Relaxed structures: Nb4AlC3

Shear strain was applied to Nb4AlC3 between [1-100] and [11-20]. The strain is the decrease of the right angle between them, in hundredths of a radian. Indices refer to the conventional cell of the ordered crystal (P63/mmc). Only the atoms relaxed in the strained cells.

Nb4AlC3 (P63/mmc), +1.2% shear strain between [1-100] and [11-20], relaxed in PBE (Quantum ESPRESSO):
{"group": "P2_1/m", "cell": {"a": 3.129, "b": 24.291, "c": 3.146, "beta": 119.48}, "sites": [["Al", "2e", 0.3335, 0.75, 0.6607], ["C", "2a", 0, 0, 0], ["C", "4f", 0.3333, 0.1083, 0.6687], ["Nb", "4f", 0.0001, 0.6569, 0.9972], ["Nb", "4f", 0.3333, 0.5551, 0.6655]]}

Nb4AlC3 (P63/mmc), +2.4% shear strain between [1-100] and [11-20], relaxed in PBE (Quantum ESPRESSO):
{"group": "P2_1/m", "cell": {"a": 3.113, "b": 24.291, "c": 3.146, "beta": 118.97}, "sites": [["Al", "2e", 0.3338, 0.75, 0.6549], ["C", "2a", 0, 0, 0], ["C", "4f", 0.3332, 0.1083, 0.6707], ["Nb", "4f", 0.0003, 0.6569, 0.9944], ["Nb", "4f", "1/3", 0.5551, 0.6641]]}

Nb4AlC3 (P63/mmc), +3.6% shear strain between [1-100] and [11-20], relaxed in PBE (Quantum ESPRESSO):
{"group": "P2_1/m", "cell": {"a": 3.097, "b": 24.291, "c": 3.146, "beta": 118.44}, "sites": [["Al", "2e", 0.3342, 0.75, 0.6491], ["C", "2a", 0, 0, 0], ["C", "4f", 0.3331, 0.1084, 0.6728], ["Nb", "4f", 0.0005, 0.6569, 0.9916], ["Nb", "4f", 0.3332, 0.5551, 0.6625]]}
